Relaxed structures: Ca2Pt3InAl4

The amount of Y in Ca2Pt3InAl4 was varied, by putting it in place of one Ca atom in cells of 40 and 20 atoms. In each cell the atoms and the lattice relaxed.

Ca2Pt3InAl4 (P-4m2), relaxed in HSE06:
{"group": "P-4m2", "cell": {"a": 4.234, "c": 10.934}, "sites": [["Al", "1c", 0.5, 0.5, 0.5], ["Al", "1d", 0, 0, 0.5], ["Al", "2g", 0, 0.5, 0.8515], ["Ca", "2g", 0, 0.5, 0.2568], ["In", "1b", 0.5, 0.5, 0], ["Pt", "1a", 0, 0, 0], ["Pt", "2g", 0, 0.5, 0.6252]]}

Y substituting for Ca in Ca2Pt3InAl4 (P-4m2), 12.5% Y, relaxed in r2SCAN:
40
Lattice="0 8.4765 0 -8.4731 0 0 4.2365 4.2382 10.8584" pbc="T T T"
In -6.338 2.119 0.011
In -2.135 2.119 0.011
Pt -4.237 4.247 0.005
Pt 0 4.244 0.022
Pt -4.237 8.468 0.005
Pt 0 8.471 0.022
Al -6.376 4.23 1.606
Al -2.097 4.23 1.606
Al -6.376 8.485 1.606
Al -2.097 8.485 1.606
Ca -4.237 2.119 2.794
Y 0 2.119 2.785
Ca -4.237 6.357 2.806
Ca 0 6.357 2.804
Pt -6.36 4.233 4.058
Pt -2.113 4.233 4.058
Pt -6.36 8.482 4.058
Pt -2.113 8.482 4.058
Al -6.351 2.119 5.416
Al -2.122 2.119 5.416
Al -4.237 4.25 5.428
Al 0 4.24 5.417
Al -6.342 6.357 5.427
Al -2.131 6.357 5.427
Al -4.237 8.465 5.428
Al 0 8.475 5.417
Pt -4.237 6.357 6.83
Pt 0 6.357 6.785
Pt -4.237 10.596 6.787
Pt 0 10.596 6.771
Ca -2.126 4.243 8.059
Ca 2.126 4.243 8.059
Ca -2.126 8.472 8.059
Ca 2.126 8.472 8.059
Al 0 10.596 9.232
Al -4.237 6.357 9.293
Al 0 6.357 9.251
Al -4.237 10.596 9.26
In -2.101 10.596 10.857
In 2.101 10.596 10.857

Y substituting for Ca in Ca2Pt3InAl4 (P-4m2), 12.5% Y, relaxed in PBEsol:
40
Lattice="0 8.4071 0 -8.3963 0 0 4.1981 4.2035 10.8866" pbc="T T T"
In -6.287 2.102 0.013
In -2.11 2.102 0.013
Pt -4.198 4.211 0.005
Pt 0 4.209 0.017
In -6.28 6.305 0
In -2.116 6.305 0
Pt -4.198 8.399 0.005
Pt 0 8.402 0.017
Al -6.318 4.194 1.612
Al -2.078 4.194 1.612
Al -6.318 8.416 1.612
Al -2.078 8.416 1.612
Ca -4.198 2.102 2.803
Y 0 2.102 2.804
Ca -4.198 6.305 2.818
Ca 0 6.305 2.813
Pt -6.303 4.198 4.056
Pt -2.093 4.198 4.056
Pt -6.303 8.412 4.056
Pt -2.093 8.412 4.056
Al -6.293 2.102 5.43
Al -2.104 2.102 5.43
Al -4.198 4.213 5.443
Al 0 4.207 5.434
Al -6.287 6.305 5.44
Al -2.109 6.305 5.44
Al -4.198 8.398 5.443
Al 0 8.403 5.434
Pt 0 6.305 6.819
Pt -4.198 10.509 6.818
Pt 0 10.509 6.799
Pt -4.198 6.305 6.852
Ca -2.107 4.208 8.075
Ca 2.107 4.208 8.075
Ca -2.107 8.402 8.075
Ca 2.107 8.402 8.075
Al -4.198 6.305 9.306
Al 0 6.305 9.277
Al -4.198 10.509 9.281
Al 0 10.509 9.253

Y substituting for Ca in Ca2Pt3InAl4 (P-4m2), 12.5% Y, relaxed in HSE06:
40
Lattice="0 8.4839 0 -8.477 0 0 4.2385 4.2419 10.8734" pbc="T T T"
In -6.323 2.121 0.015
In -2.154 2.121 0.015
Pt -4.238 4.257 0.002
Pt 0 4.257 0.029
Pt -4.238 8.468 0.002
Pt 0 8.469 0.029
Al -6.39 4.231 1.617
Al -2.087 4.231 1.617
Al -6.39 8.495 1.617
Al -2.087 8.495 1.617
Ca -4.238 2.121 2.795
Y 0 2.121 2.778
Ca -4.238 6.363 2.807
Ca 0 6.363 2.807
Pt -6.356 4.241 4.071
Pt -2.121 4.241 4.071
Pt -6.356 8.485 4.071
Pt -2.121 8.485 4.071
Al -6.353 2.121 5.414
Al -2.124 2.121 5.414
Al 0 4.242 5.414
Al -4.238 4.259 5.443
Al -6.337 6.363 5.438
Al -2.14 6.363 5.438
Al -4.238 8.466 5.443
Al 0 8.483 5.414
Pt 0 6.363 6.776
Pt -4.238 10.605 6.787
Pt 0 10.605 6.76
Pt -4.238 6.363 6.855
Ca -2.129 4.248 8.073
Ca 2.129 4.248 8.073
Ca -2.129 8.478 8.073
Ca 2.129 8.478 8.073
Al 0 6.363 9.244
Al 0 10.605 9.222
Al -4.238 6.363 9.325
Al -4.238 10.605 9.268
In -2.091 10.605 10.871
In 2.091 10.605 10.871

Y substituting for Ca in Ca2Pt3InAl4 (P-4m2), 25% Y, relaxed in r2SCAN:
20
Lattice="-4.2452 4.252 0 -4.2452 -4.252 0 4.2452 0 10.7787" pbc="T T T"
In -6.341 -2.126 0.009
In -2.149 -2.126 0.009
Pt -4.245 -0.007 0.022
Pt 0 0.007 0.022
Al -6.368 0 1.591
Al -2.123 0 1.591
Y -4.245 -2.126 2.79
Ca -4.245 2.126 2.77
Pt -6.368 0 4.024
Pt -2.123 0 4.024
Al -2.141 -2.126 5.37
Al -4.245 -0.019 5.375
Al 0 0.019 5.375
Al -2.105 2.126 5.37
Pt 0 -2.126 6.704
Pt 0 2.126 6.768
Ca -2.123 0 8.009
Ca 2.123 0 8.009
Al 0 -2.126 9.162
Al 0 2.126 9.234

Y substituting for Ca in Ca2Pt3InAl4 (P-4m2), 25% Y, relaxed in PBEsol:
20
Lattice="-4.2052 4.2153 0 -4.2052 -4.2153 0 4.2052 0 10.8128" pbc="T T T"
In -6.284 -2.108 0.011
In -2.126 -2.108 0.011
Pt -4.205 -0.007 0.02
Pt 0 0.007 0.02
Al -6.308 0 1.596
Al -2.103 0 1.596
Y -4.205 -2.108 2.806
Ca -4.205 2.108 2.784
Pt -6.308 0 4.023
Pt -2.103 0 4.023
Al -2.118 -2.108 5.389
Al -4.205 -0.015 5.394
Al 0 0.015 5.394
Al -2.088 2.108 5.389
Pt 0 -2.108 6.743
Pt 0 2.108 6.797
Ca -2.103 0 8.029
Ca 2.103 0 8.029
Al 0 -2.108 9.192
Al 0 2.108 9.254

Y substituting for Ca in Ca2Pt3InAl4 (P-4m2), 25% Y, relaxed in HSE06:
20
Lattice="-4.2557 4.268 0 -4.2557 -4.268 0 4.2557 0 10.7454" pbc="T T T"
In -6.345 -2.134 0.014
In -2.166 -2.134 0.014
Pt -4.256 -0.009 0.025
Pt 0 0.009 0.025
Al -6.383 0 1.594
Al -2.128 0 1.594
Y -4.256 -2.134 2.776
Ca -4.256 2.134 2.753
Pt -6.383 0 4.025
Pt -2.128 0 4.025
Al -2.154 -2.134 5.344
Al -2.102 2.134 5.344
Al -4.256 -0.027 5.353
Al 0 0.027 5.353
Pt 0 -2.134 6.656
Pt 0 2.134 6.748
Ca -2.128 0 7.994
Ca 2.128 0 7.994
Al 0 -2.134 9.116
Al 0 2.134 9.217
